Relaxed structures from a DFT study of C on Zn's site in ZnTe (F-43m)

They can include metastable forms and reference structures, such as a clean host or a free molecule. Learned potentials proposed many of the starting structures, and made any amorphous part.

A periodic cell (CTe27Zn26), relaxed in DD-RSH-CAM:
54
Lattice="9.1221 0 -9.1221 0 9.1221 -9.1221 9.1221 9.1221 0" pbc="T T T"
Zn 15.23 15.245 -18.2
Te 10.446 10.478 -16.924
Te 16.786 16.86 -16.778
Te 13.658 13.648 -16.742
Zn 12.097 9.127 -15.269
Zn 15.185 12.164 -15.188
Zn 12.159 15.186 -15.207
Zn 18.205 15.243 -15.223
Te 10.63 7.605 -13.689
Te 7.594 10.646 -13.675
Te 13.678 10.595 -13.688
Te 10.625 13.647 -13.708
Te 16.734 13.653 -13.664
Te 13.682 16.698 -13.684
Zn 6.087 6.069 -12.156
Zn 12.171 6.107 -12.164
Zn 3.048 9.123 -12.163
Zn 9.124 9.136 -12.157
Zn 12.178 12.164 -12.18
Zn 15.266 9.137 -12.099
Zn 9.172 15.245 -12.133
Te 10.642 4.574 -10.645
Te 7.599 7.604 -10.645
Te 13.694 7.607 -10.628
Te 4.572 10.647 -10.649
Te 10.645 10.653 -10.644
Te 7.618 13.719 -10.628
Te 13.702 13.653 -10.632
Te 10.595 16.859 -10.573
Te 16.903 10.506 -10.456
Zn 12.146 15.241 -9.155
Zn 6.126 3.002 -9.106
Zn 9.123 6.098 -9.12
Zn 6.088 9.136 -9.118
Zn 12.159 9.134 -9.12
Zn 9.125 12.177 -9.118
C 9.112 18.181 -9.133
Te 7.599 4.573 -7.599
Te 4.557 7.605 -7.61
Te 10.646 7.602 -7.597
Te 13.674 10.647 -7.594
Te 7.601 10.653 -7.596
Te 10.631 13.717 -7.611
Zn 6.078 0.001 -6.077
Zn 9.104 2.99 -6.136
Zn 3.03 3.074 -6.089
Zn 6.082 6.107 -6.069
Zn 9.124 9.134 -6.081
Te 4.562 4.571 -4.558
Te 10.65 10.646 -4.565
Te 7.618 7.606 -4.545
Zn 0.012 3 -2.992
Zn 6.098 3.077 -3.025
Zn 2.987 2.992 -0.02

A periodic cell (CTe27Zn26, charge -1, net moment 1 μB), relaxed in DD-RSH-CAM:
54
Lattice="9.1221 0 -9.1221 0 9.1221 -9.1221 9.1221 9.1221 0" pbc="T T T"
Zn 15.203 15.249 -18.195
Zn 12.099 12.097 -18.107
Te 10.458 10.469 -16.906
Te 16.737 16.848 -16.798
Te 13.69 13.68 -16.707
Zn 12.093 9.262 -15.274
Zn 9.265 12.103 -15.263
Zn 9.086 6.174 -15.233
Zn 6.125 9.144 -15.168
Zn 15.225 12.202 -15.157
Zn 12.205 15.22 -15.161
Te 10.653 7.644 -13.701
Te 13.693 10.644 -13.672
Te 7.637 10.698 -13.676
Te 10.66 13.687 -13.669
Te 16.79 13.677 -13.633
Te 13.737 16.731 -13.637
Zn 12.135 6.108 -12.158
Zn 9.137 9.158 -12.16
Zn 6.131 6.078 -12.119
Zn 3.082 9.131 -12.117
Zn 15.234 9.172 -12.125
Zn 12.21 12.204 -12.14
Zn 9.179 15.258 -12.148
Te 10.676 4.543 -10.604
Te 7.637 7.625 -10.608
Te 13.676 7.612 -10.641
Te 4.57 10.695 -10.608
Te 10.66 10.673 -10.626
Te 7.612 13.74 -10.631
Te 13.741 13.677 -10.581
Te 10.584 16.845 -10.613
Te 16.853 10.46 -10.495
Zn 3.026 6.169 -9.159
Zn 6.168 2.985 -9.089
Zn 9.145 6.075 -9.097
Zn 12.178 9.144 -9.104
Zn 6.085 9.155 -9.105
Zn 9.127 12.212 -9.114
Te 7.641 4.547 -7.56
Te 4.548 7.643 -7.584
Te 10.666 7.604 -7.575
Te 7.618 10.67 -7.582
Te 13.691 10.656 -7.567
Te 10.645 13.744 -7.602
Zn 3.035 3.09 -6.079
Zn 6.089 6.111 -6.097
Zn 9.137 9.142 -6.061
Te 4.566 4.591 -4.552
Te 7.604 7.614 -4.554
Te 10.677 10.648 -4.544
Zn 0.025 2.975 -2.95
Zn 6.102 3.082 -3.019
C 8.478 8.413 -0.635

A periodic cell (CTe27Zn26, charge -2, net moment 2 μB), relaxed in DD-RSH-CAM:
54
Lattice="9.1221 0 -9.1221 0 9.1221 -9.1221 9.1221 9.1221 0" pbc="T T T"
Zn 12.086 12.118 -18.149
Zn 15.228 15.303 -18.102
Te 10.455 10.47 -16.961
Te 13.636 13.712 -16.692
Te 16.717 16.89 -16.695
Zn 12.03 9.244 -15.298
Zn 9.202 12.066 -15.334
Zn 15.152 12.201 -15.156
Zn 18.1 15.282 -15.205
Zn 15.137 18.165 -15.133
Te 10.62 7.619 -13.697
Te 13.648 10.603 -13.683
Te 7.589 10.668 -13.716
Te 10.607 13.649 -13.717
Te 16.684 13.693 -13.622
Te 13.568 16.776 -13.555
Zn 9.095 9.15 -12.184
Zn 12.15 12.169 -12.172
Zn 6.027 6.107 -12.13
Zn 12.146 6.135 -12.141
Zn 15.268 9.253 -12.06
Zn 18.151 12.11 -12.066
C 1.91 8.89 -10.738
Te 10.641 4.561 -10.642
Te 7.586 7.62 -10.628
Te 13.696 7.623 -10.622
Te 10.614 10.654 -10.625
Te 4.69 10.85 -10.612
Te 13.692 13.629 -10.613
Te 7.563 13.721 -10.589
Te 16.926 10.463 -10.468
Te 10.083 16.364 -10.096
Zn 15.311 12.054 -9.198
Zn 9.11 6.069 -9.119
Zn 12.172 9.15 -9.104
Zn 6.035 9.162 -9.138
Zn 9.088 12.185 -9.092
Zn 12.127 15.103 -9.098
Te 7.578 4.554 -7.6
Te 4.485 7.628 -7.643
Te 10.619 7.617 -7.594
Te 7.554 10.652 -7.569
Te 13.699 10.653 -7.582
Te 10.58 13.661 -7.506
Zn 3.063 3.072 -6.091
Zn 6.066 6.159 -6.13
Zn 9.114 9.154 -6.054
Zn 12.145 6.124 -6.033
Te 4.561 4.629 -4.576
Te 10.602 10.758 -4.616
Te 7.579 7.631 -4.54
Zn 6.159 3.149 -3.088
Zn 9.107 6.056 -3.071
Zn 3.104 0.322 -3.031

A periodic cell (CTe27Zn26, charge -3, net moment 1 μB), relaxed in DD-RSH-CAM:
54
Lattice="9.1221 0 -9.1221 0 9.1221 -9.1221 9.1221 9.1221 0" pbc="T T T"
Zn 12.119 12.153 -18.138
Te 10.43 10.546 -16.896
Te 13.696 13.689 -16.678
Te 16.729 16.853 -16.649
Zn 11.989 9.224 -15.279
Zn 15.253 12.282 -15.057
Zn 17.925 15.163 -15.088
Te 10.567 7.573 -13.708
Te 13.598 10.645 -13.716
Te 7.567 10.686 -13.695
Te 10.582 13.725 -13.692
Te 13.706 16.682 -13.668
Te 16.9 13.441 -13.402
Zn 9.086 9.135 -12.185
Zn 12.123 12.198 -12.173
Zn 15.289 15.114 -12.243
Zn 12.039 6.017 -12.147
Zn 15.145 9.213 -12.118
Te 10.535 4.386 -10.691
Te 13.597 7.552 -10.66
Te 4.649 10.804 -10.651
Te 13.604 13.77 -10.664
Te 7.575 7.596 -10.637
Te 10.585 10.674 -10.633
Te 7.566 13.771 -10.598
Te 16.537 10.412 -10.318
Te 10.077 16.682 -10.129
Zn 9.11 5.996 -9.17
Zn 15.136 12.225 -9.173
Zn 12.039 15.289 -9.186
Zn 12.144 9.14 -9.13
Zn 6.057 9.195 -9.146
Zn 9.077 12.223 -9.08
Zn 15.21 6.224 -8.989
Te 7.537 4.591 -7.58
Te 10.595 7.582 -7.639
Te 4.484 7.675 -7.639
Te 7.561 10.674 -7.562
Te 13.619 10.696 -7.603
Te 10.544 13.795 -7.572
Zn 9.156 3.007 -6.157
Zn 2.999 3.165 -6.163
Zn 12.149 6.109 -6.088
Zn 6.059 6.219 -6.096
Zn 15.141 9.121 -6.085
Zn 9.17 9.196 -6.065
Te 10.658 10.795 -4.679
Te 4.552 4.638 -4.597
Te 7.599 7.686 -4.534
Zn 3.193 0.134 -3.192
Zn 6.129 3.168 -3.054
Zn 9.148 6.164 -2.985
Zn 0.691 1.757 -2.021
C 10.88 9.213 -1.899

A periodic cell (CTe27Zn26, charge -4), relaxed in DD-RSH-CAM:
54
Lattice="9.1221 0 -9.1221 0 9.1221 -9.1221 9.1221 9.1221 0" pbc="T T T"
Zn 15.177 15.302 -18.087
Te 10.395 10.502 -16.878
Te 13.612 13.606 -16.756
Te 16.696 16.844 -16.659
Zn 11.995 9.237 -15.271
Zn 9.193 12.11 -15.257
Zn 15.219 12.302 -15.097
Zn 17.934 15.177 -15.099
Te 10.576 7.571 -13.696
Te 13.61 10.647 -13.701
Te 7.569 10.696 -13.688
Te 10.586 13.74 -13.681
Te 13.685 16.673 -13.699
Te 16.875 13.447 -13.435
Zn 15.279 15.13 -12.262
Zn 9.083 9.136 -12.186
Zn 12.135 12.217 -12.171
Zn 12.036 6.002 -12.122
Zn 15.164 9.22 -12.09
Zn 9.193 15.312 -12.045
C 1.874 9.285 -10.814
Te 10.498 4.366 -10.734
Te 4.667 10.759 -10.735
Te 13.6 13.801 -10.655
Te 7.579 7.59 -10.638
Te 13.599 7.553 -10.649
Te 10.588 10.684 -10.635
Te 7.569 13.781 -10.583
Te 16.534 10.453 -10.301
Te 10.098 16.733 -10.114
Zn 6.017 3.148 -9.162
Zn 9.134 5.984 -9.182
Zn 6.048 9.214 -9.165
Zn 12.023 15.338 -9.181
Zn 12.149 9.152 -9.125
Zn 2.931 11.985 -9.148
Zn 9.07 12.232 -9.074
Te 7.564 4.605 -7.554
Te 10.592 7.591 -7.64
Te 4.504 7.69 -7.627
Te 7.557 10.675 -7.567
Te 13.624 10.723 -7.609
Te 10.538 13.81 -7.58
Zn 3.004 3.209 -6.178
Zn 12.156 6.072 -6.127
Zn 6.087 6.248 -6.076
Zn 15.135 9.138 -6.082
Zn 9.177 9.224 -6.051
Te 10.706 10.807 -4.704
Te 4.573 4.659 -4.59
Te 7.629 7.702 -4.503
Zn 12.208 9.147 -3.167
Zn 6.147 3.178 -3.031
Zn 0.677 1.628 -2.1

A periodic cell (CTe27Zn26, charge -1, net moment 1 μB), relaxed in HSE06:
54
Lattice="9.1221 0 -9.1221 0 9.1221 -9.1221 9.1221 9.1221 0" pbc="T T T"
Zn 15.242 15.252 -18.126
Te 10.483 10.559 -16.92
Te 16.803 16.821 -16.804
Te 13.662 13.66 -16.71
Zn 15.167 12.146 -15.175
Zn 12.139 15.169 -15.177
Zn 18.115 15.242 -15.243
Zn 15.227 18.123 -15.235
Te 10.602 7.575 -13.704
Te 7.556 10.598 -13.682
Te 13.65 10.571 -13.696
Te 10.588 13.616 -13.705
Te 16.699 13.653 -13.665
Te 13.656 16.691 -13.666
Zn 12.161 6.122 -12.152
Zn 9.106 9.11 -12.167
Zn 12.14 12.129 -12.181
Zn 15.172 15.173 -12.151
Zn 9.072 3.04 -12.101
Zn 15.26 9.158 -12.068
Zn 6.09 12.162 -12.131
Zn 9.162 15.208 -12.092
Zn 12.142 18.191 -12.109
Te 10.644 4.576 -10.641
Te 7.577 7.578 -10.637
Te 13.696 7.592 -10.604
Te 4.543 10.635 -10.626
Te 10.621 10.614 -10.625
Te 13.665 13.618 -10.633
Te 7.587 13.686 -10.599
Te 10.641 16.731 -10.551
Te 16.822 10.627 -10.471
Zn 12.127 3.034 -9.093
Zn 9.11 6.074 -9.111
Zn 6.06 9.118 -9.111
Zn 12.159 9.116 -9.097
Zn 15.165 12.127 -9.079
Zn 9.11 12.161 -9.096
Zn 12.129 15.149 -9.122
Te 7.556 4.568 -7.583
Te 4.539 7.562 -7.605
Te 10.623 7.582 -7.575
Te 7.584 10.618 -7.574
Te 10.608 13.665 -7.552
Te 13.657 10.607 -7.538
Zn 2.945 9.103 -6.17
Zn 9.059 2.973 -6.129
Zn 6.073 6.107 -6.033
Zn 9.122 9.127 -6.037
Zn 12.128 12.147 -6.035
Te 4.552 4.55 -4.533
Te 7.612 7.591 -4.501
Te 10.623 10.625 -4.49
C 0.727 0.696 -0.768

A periodic cell (CTe27Zn26, charge -2, net moment 2 μB), relaxed in r2SCAN+rVV10 with forces of up to 0.13 eV/Å left:
54
Lattice="9.1221 0 -9.1221 0 9.1221 -9.1221 9.1221 9.1221 0" pbc="T T T"
Zn 12.106 12.136 -18.159
Zn 15.218 15.291 -18.109
Te 10.499 10.515 -16.919
Te 13.636 13.712 -16.685
Te 16.705 16.85 -16.686
Zn 12.048 9.239 -15.285
Zn 9.199 12.082 -15.317
Zn 15.154 12.202 -15.159
Zn 18.105 15.272 -15.193
Zn 15.138 18.161 -15.136
Te 10.614 7.623 -13.694
Te 13.65 10.608 -13.683
Te 7.587 10.664 -13.72
Te 10.606 13.655 -13.705
Te 16.677 13.693 -13.624
Te 13.566 16.782 -13.556
Zn 9.093 9.158 -12.178
Zn 12.153 12.173 -12.172
Zn 6.025 6.11 -12.129
Zn 12.145 6.136 -12.145
Zn 15.253 9.246 -12.074
Zn 18.156 12.128 -12.087
C 1.91 8.88 -10.756
Te 10.64 4.56 -10.645
Te 7.581 7.62 -10.627
Te 13.691 7.623 -10.619
Te 10.614 10.658 -10.625
Te 4.679 10.836 -10.625
Te 13.682 13.638 -10.614
Te 7.554 13.71 -10.595
Te 16.881 10.508 -10.512
Te 10.111 16.332 -10.112
Zn 15.297 12.076 -9.196
Zn 9.114 6.074 -9.122
Zn 6.032 9.165 -9.137
Zn 12.166 9.153 -9.101
Zn 9.09 12.191 -9.091
Zn 12.136 15.095 -9.082
Te 7.586 4.552 -7.603
Te 4.492 7.621 -7.638
Te 10.618 7.617 -7.589
Te 13.703 10.649 -7.583
Te 7.559 10.65 -7.572
Te 10.582 13.659 -7.503
Zn 3.06 3.069 -6.097
Zn 6.074 6.153 -6.123
Zn 12.144 6.124 -6.028
Zn 9.114 9.157 -6.05
Te 4.56 4.619 -4.577
Te 10.611 10.754 -4.613
Te 7.587 7.622 -4.536
Zn 6.154 3.14 -3.086
Zn 9.098 6.042 -3.063
Zn 3.1 0.318 -3.034

A periodic cell (CTe27Zn26, charge -1, net moment 1 μB), relaxed in DD-RSH-CAM:
54
Lattice="9.1221 0 -9.1221 0 9.1221 -9.1221 9.1221 9.1221 0" pbc="T T T"
Zn 15.253 15.263 -18.124
Te 10.46 10.535 -16.935
Te 16.835 16.861 -16.834
Te 13.667 13.663 -16.713
Zn 18.108 15.25 -15.254
Zn 15.165 12.141 -15.173
Zn 12.137 15.166 -15.178
Zn 15.229 18.114 -15.239
Te 10.601 7.581 -13.713
Te 7.548 10.6 -13.682
Te 13.651 10.554 -13.698
Te 10.584 13.603 -13.712
Te 16.702 13.654 -13.667
Te 13.65 16.691 -13.661
Zn 12.16 6.131 -12.154
Zn 9.108 9.113 -12.17
Zn 12.146 12.121 -12.192
Zn 9.062 3.031 -12.083
Zn 15.277 9.163 -12.063
Zn 6.082 12.161 -12.128
Zn 9.17 15.2 -12.093
Zn 15.171 15.169 -12.149
Zn 12.124 18.181 -12.087
Te 10.643 4.581 -10.64
Te 7.577 7.583 -10.64
Te 13.702 7.599 -10.606
Te 4.536 10.637 -10.624
Te 10.621 10.618 -10.629
Te 13.669 13.602 -10.633
Te 7.585 13.685 -10.603
Te 10.616 16.73 -10.521
Te 16.841 10.603 -10.445
Zn 12.114 3.028 -9.086
Zn 9.111 6.08 -9.114
Zn 6.06 9.12 -9.115
Zn 12.159 9.118 -9.101
Zn 15.173 12.12 -9.063
Zn 9.111 12.161 -9.098
Zn 12.136 15.137 -9.12
Te 7.557 4.581 -7.584
Te 4.543 7.562 -7.609
Te 10.624 7.587 -7.575
Te 7.586 10.617 -7.577
Te 13.652 10.607 -7.53
Te 10.609 13.663 -7.545
Zn 2.939 9.105 -6.19
Zn 9.046 2.965 -6.141
Zn 2.999 3.022 -6.021
Zn 6.071 6.115 -6.024
Zn 9.125 9.13 -6.037
Te 4.548 4.555 -4.53
Te 7.62 7.593 -4.497
Te 10.618 10.623 -4.478
C 0.754 0.735 -0.796
